Relaxed structures: Rb2Li2PbO4

Films of Rb2Li2PbO4 with (010) faces were cut to different thicknesses. Each has the bulk's composition, and bare surfaces. Indices refer to the conventional cell of the ordered crystal (C2/m). The in-plane lattice was held at the bulk's, and all atoms relaxed.

Rb2Li2PbO4 (C2/m), relaxed in PBEsol:
{"group": "C2/m", "cell": {"a": 12.324, "b": 3.427, "c": 6.457, "beta": 109.26}, "sites": [["Li", "4i", 0.1814, 0.5, 0.99], ["O", "4i", 0.0205, 0.5, 0.7853], ["O", "4i", 0.1879, 0, 0.1318], ["Pb", "2a", 0, 0, 0], ["Rb", "4i", 0.1397, 0, 0.5615]]}

The (010) surface of Rb2Li2PbO4 (C2/m), 3.4 Å film, relaxed in r2SCAN:
18
Lattice="11.9019 -0.0342 0 -1.3202 6.369 0 0 0 14.7136" pbc="T T F"
Rb 7.493 0.711 6.417
Rb 3.089 5.624 6.417
Li 1.937 1.846 6.493
O 0.069 1.952 6.504
O 10.513 4.383 6.504
Li 8.645 4.489 6.493
Pb 0 0 6.978
O 3.235 2.986 7.071
O 7.347 3.349 7.071
O 2.056 0.182 7.643
O 8.526 6.153 7.643
Pb 5.291 3.167 7.735
O 5.222 1.216 8.21
Li 3.354 1.322 8.221
Li 7.227 5.013 8.221
O 5.359 5.119 8.21
Rb 9.7 2.422 8.297
Rb 0.882 3.913 8.297

The (010) surface of Rb2Li2PbO4 (C2/m), 3.4 Å film, relaxed in PBEsol:
18
Lattice="11.8773 -0.0002 0 -1.2994 6.3245 0 0 0 14.7136" pbc="T T F"
Rb 7.473 0.726 6.429
Rb 3.105 5.598 6.429
Li 1.941 1.838 6.484
O 0.071 1.956 6.519
O 10.507 4.368 6.519
Li 8.637 4.486 6.484
Pb 0 0 6.991
O 3.218 2.992 7.088
O 7.36 3.333 7.088
O 2.071 0.17 7.625
O 8.507 6.154 7.625
Pb 5.289 3.162 7.723
O 5.218 1.206 8.195
Li 3.348 1.324 8.229
Li 7.23 5 8.229
O 5.36 5.118 8.195
Rb 9.693 2.436 8.285
Rb 0.885 3.888 8.285

The (010) surface of Rb2Li2PbO4 (C2/m), 5.1 Å film, relaxed in r2SCAN:
27
Lattice="11.9019 -0.0342 0 -1.3202 6.369 0 0 0 16.4272" pbc="T T F"
Rb 7.914 0.651 6.314
Rb 2.667 5.684 6.314
O 3.235 2.713 6.435
O 7.346 3.622 6.435
Li 1.726 1.443 6.574
Pb 5.291 3.167 6.602
Li 8.855 4.891 6.574
O -0.092 1.508 6.746
O 10.674 4.827 6.746
Pb 0 0 8.214
O 2.316 0.405 8.214
O 5.478 1.675 8.214
Li 3.458 1.811 8.214
Rb 9.778 2.614 8.214
Rb 0.803 3.721 8.214
Li 7.123 4.524 8.214
O 5.104 4.66 8.214
O 8.266 5.93 8.214
O -0.092 1.508 9.681
O 10.674 4.827 9.681
Pb 5.291 3.167 9.825
Li 1.726 1.443 9.853
Li 8.855 4.891 9.853
O 3.235 2.713 9.993
O 7.346 3.622 9.993
Rb 7.914 0.651 10.113
Rb 2.667 5.684 10.113

The (010) surface of Rb2Li2PbO4 (C2/m), 5.1 Å film, relaxed in PBEsol:
27
Lattice="11.8773 -0.0002 0 -1.2994 6.3245 0 0 0 16.4272" pbc="T T F"
Rb 7.869 0.663 6.349
Rb 2.709 5.661 6.349
O 3.224 2.72 6.432
O 7.354 3.604 6.432
Li 1.729 1.446 6.56
Pb 5.289 3.162 6.606
Li 8.849 4.879 6.56
O -0.092 1.514 6.743
O 10.67 4.81 6.743
Pb 0 0 8.214
O 2.319 0.396 8.214
O 5.472 1.654 8.214
Li 3.447 1.825 8.214
Rb 9.768 2.619 8.214
Rb 0.81 3.706 8.214
Li 7.131 4.499 8.214
O 5.106 4.67 8.214
O 8.259 5.928 8.214
O -0.092 1.514 9.684
O 10.67 4.81 9.684
Pb 5.289 3.162 9.821
Li 1.729 1.446 9.867
Li 8.849 4.879 9.867
O 3.224 2.72 9.995
O 7.354 3.604 9.995
Rb 7.869 0.663 10.079
Rb 2.709 5.661 10.079

The (010) surface of Rb2Li2PbO4 (C2/m), 6.9 Å film, relaxed in r2SCAN:
36
Lattice="11.9019 -0.0342 0 -1.3202 6.369 0 0 0 18.1408" pbc="T T F"
O 3.303 2.864 6.343
O 7.279 3.471 6.343
Rb 7.787 0.535 6.356
Rb 2.795 5.8 6.356
Li 1.79 1.681 6.476
Li 8.791 4.654 6.476
O -0.049 1.707 6.677
O 10.631 4.628 6.677
Pb 5.291 3.167 6.826
Pb 0 0 7.802
O 2.178 0.447 8.105
O 5.366 1.547 8.129
O 5.216 4.788 8.129
O 8.404 5.888 8.105
Rb 9.754 2.559 8.24
Rb 0.828 3.776 8.24
Li 3.45 1.86 8.329
Li 7.132 4.475 8.329
Li 1.841 1.307 9.812
Li 8.74 5.028 9.812
Rb 7.439 0.574 9.901
Rb 3.143 5.76 9.901
O -0.075 1.62 10.012
O 3.113 2.721 10.035
O 7.469 3.614 10.035
O 10.657 4.714 10.012
Pb 5.291 3.167 10.339
Pb 0 0 11.315
O 5.34 1.461 11.463
O 5.242 4.874 11.463
Li 3.501 1.486 11.664
Li 7.081 4.848 11.664
O 1.988 0.303 11.797
Rb 9.406 2.598 11.785
Rb 1.176 3.736 11.785
O 8.594 6.032 11.797

The (010) surface of Rb2Li2PbO4 (C2/m), 6.9 Å film, relaxed in PBEsol:
36
Lattice="11.8773 -0.0002 0 -1.2994 6.3245 0 0 0 18.1408" pbc="T T F"
O 3.299 2.868 6.343
O 7.279 3.457 6.343
Rb 7.758 0.554 6.39
Rb 2.82 5.77 6.39
Li 1.797 1.668 6.475
Li 8.781 4.657 6.475
O -0.042 1.711 6.691
O 10.62 4.613 6.691
Pb 5.289 3.162 6.83
Pb 0 0 7.816
O 2.194 0.436 8.099
O 5.363 1.541 8.14
O 5.215 4.783 8.14
O 8.384 5.888 8.099
Rb 9.748 2.569 8.235
Rb 0.83 3.756 8.235
Li 3.444 1.872 8.332
Li 7.134 4.453 8.332
Li 1.845 1.291 9.809
Li 8.733 5.034 9.809
Rb 7.419 0.593 9.905
Rb 3.159 5.731 9.905
O -0.074 1.621 10.001
O 3.095 2.726 10.042
O 7.483 3.598 10.042
O 10.652 4.703 10.001
Pb 5.289 3.162 10.325
Pb 0 0 11.311
O 5.331 1.451 11.449
O 5.247 4.873 11.449
Li 3.492 1.495 11.666
Li 7.086 4.83 11.666
O 1.99 0.294 11.798
Rb 9.409 2.607 11.751
Rb 1.169 3.717 11.751
O 8.588 6.03 11.798
